Relaxed structures: Mg2PCl

In Mg2PCl, every P atom was replaced by As, Sb or Bi. Each began in the structure of Mg2PCl, and the atoms and the lattice relaxed within its symmetry.

Mg2AsCl (R3m), held on the lattice of Mg2PCl, relaxed in PBEsol (VASP):
{"group": "R3m", "cell": {"a": 4.235, "c": 19.163}, "sites": [["As", "3a", 0, 0, 0.3656], ["Cl", "3a", 0, 0, 0.8743], ["Mg", "3a", 0, 0, 0.0168], ["Mg", "3a", 0, 0, 0.4932]]}
